Relaxed structures: YTiTaO6

In YTiTaO6, every Ti atom was replaced by Ge, Zr or Hf. Each began in the structure of YTiTaO6, and the atoms and the lattice relaxed within its symmetry.

YTiTaO6 (P-31c), relaxed in PBEsol (VASP):
{"group": "P-31c", "cell": {"a": 5.153, "c": 9.634}, "sites": [["O", "12i", 0.0038, 0.361, 0.1388], ["Ta", "2d", "1/3", "2/3", 0.75], ["Ti", "2c", "1/3", "2/3", 0.25], ["Y", "2b", 0, 0, 0]]}

YTiTaO6 (P-31c), relaxed in LDA (Quantum ESPRESSO):
{"group": "P-31c", "cell": {"a": 5.116, "c": 9.509}, "sites": [["O", "12i", 0.0043, 0.3616, 0.1382], ["Ta", "2d", "1/3", "2/3", 0.75], ["Ti", "2c", "1/3", "2/3", 0.25], ["Y", "2b", 0, 0, 0]]}

YTiTaO6 (P-31c), relaxed in SOGGA11 (VASP):
{"group": "P-31c", "cell": {"a": 5.175, "c": 10.054}, "sites": [["O", "12i", 0.0026, 0.3595, 0.1418], ["Ta", "2d", "1/3", "2/3", 0.75], ["Ti", "2c", "1/3", "2/3", 0.25], ["Y", "2b", 0, 0, 0]]}

YTiTaO6 (P-31c), relaxed in rSCAN (VASP):
{"group": "P-31c", "cell": {"a": 5.168, "c": 9.657}, "sites": [["O", "12i", 0.0032, 0.3615, 0.1392], ["Ta", "2d", "1/3", "2/3", 0.75], ["Ti", "2c", "1/3", "2/3", 0.25], ["Y", "2b", 0, 0, 0]]}

YTiTaO6 (P-31c), relaxed in PBE0 (VASP):
{"group": "P-31c", "cell": {"a": 5.155, "c": 9.682}, "sites": [["O", "12i", 0.0036, 0.3622, 0.1399], ["Ta", "2d", "1/3", "2/3", 0.75], ["Ti", "2c", "1/3", "2/3", 0.25], ["Y", "2b", 0, 0, 0]]}

YTiTaO6 (P-31c), relaxed in vdW-DF-cx (SIESTA):
{"group": "P-31c", "cell": {"a": 5.17, "c": 9.606}, "sites": [["O", "12i", 0.0036, 0.3628, 0.138], ["Ta", "2d", "1/3", "2/3", 0.75], ["Ti", "2c", "1/3", "2/3", 0.25], ["Y", "2b", 0, 0, 0]]}

YGeTaO6 (P-31c), relaxed in PBEsol (VASP):
{"group": "P-31c", "cell": {"a": 5.099, "c": 9.674}, "sites": [["Ge", "2c", "1/3", "2/3", 0.25], ["O", "12i", 0.0122, 0.369, 0.1396], ["Ta", "2d", "1/3", "2/3", 0.75], ["Y", "2b", 0, 0, 0]]}

YZrTaO6 (P-31c), relaxed in PBEsol (VASP):
{"group": "P-31c", "cell": {"a": 5.349, "c": 9.51}, "sites": [["O", "12i", 0.0141, 0.3603, 0.6364], ["Ta", "2d", "1/3", "2/3", 0.75], ["Y", "2b", 0, 0, 0], ["Zr", "2c", "1/3", "2/3", 0.25]]}

YHfTaO6 (P-31c), relaxed in PBEsol (VASP):
{"group": "P-31c", "cell": {"a": 5.317, "c": 9.54}, "sites": [["Hf", "2c", "1/3", "2/3", 0.25], ["O", "12i", 0.011, 0.36, 0.6367], ["Ta", "2d", "1/3", "2/3", 0.75], ["Y", "2b", 0, 0, 0]]}

YHfTaO6 (P-31c), relaxed in LDA (Quantum ESPRESSO):
{"group": "P-31c", "cell": {"a": 5.293, "c": 9.401}, "sites": [["Hf", "2c", "1/3", "2/3", 0.25], ["O", "12i", 0.0117, 0.3602, 0.6359], ["Ta", "2d", "1/3", "2/3", 0.75], ["Y", "2b", 0, 0, 0]]}

YHfTaO6 (P-31c), relaxed in SOGGA11 (VASP):
{"group": "P-31c", "cell": {"a": 5.337, "c": 9.999}, "sites": [["Hf", "2c", "1/3", "2/3", 0.25], ["O", "12i", 0.0118, 0.3599, 0.6401], ["Ta", "2d", "1/3", "2/3", 0.75], ["Y", "2b", 0, 0, 0]]}

YHfTaO6 (P-31c), relaxed in rSCAN (VASP):
{"group": "P-31c", "cell": {"a": 5.33, "c": 9.562}, "sites": [["Hf", "2c", "1/3", "2/3", 0.25], ["O", "12i", 0.011, 0.3609, 0.6373], ["Ta", "2d", "1/3", "2/3", 0.75], ["Y", "2b", 0, 0, 0]]}

YHfTaO6 (P-31c), relaxed in PBE0 (VASP):
{"group": "P-31c", "cell": {"a": 5.324, "c": 9.593}, "sites": [["Hf", "2c", "1/3", "2/3", 0.25], ["O", "12i", 0.0117, 0.3612, 0.6379], ["Ta", "2d", "1/3", "2/3", 0.75], ["Y", "2b", 0, 0, 0]]}

YHfTaO6 (P-31c), relaxed in vdW-DF-cx (SIESTA):
{"group": "P-31c", "cell": {"a": 5.342, "c": 9.515}, "sites": [["Hf", "2c", "1/3", "2/3", 0.25], ["O", "12i", 0.0122, 0.3619, 0.6358], ["Ta", "2d", "1/3", "2/3", 0.75], ["Y", "2b", 0, 0, 0]]}

YGeTaO6 (P-31c), held on the lattice of YTiTaO6, relaxed in r2SCAN (VASP):
{"group": "P-31c", "cell": {"a": 5.175, "c": 9.676}, "sites": [["Ge", "2c", "1/3", "2/3", 0.25], ["O", "12i", 0.0123, 0.3709, 0.141], ["Ta", "2d", "1/3", "2/3", 0.75], ["Y", "2b", 0, 0, 0]]}

YGeTaO6 (P-31c), held on the lattice of YTiTaO6, relaxed in PBEsol (VASP):
{"group": "P-31c", "cell": {"a": 5.153, "c": 9.634}, "sites": [["Ge", "2c", "1/3", "2/3", 0.25], ["O", "12i", 0.0116, 0.3694, 0.14], ["Ta", "2d", "1/3", "2/3", 0.75], ["Y", "2b", 0, 0, 0]]}
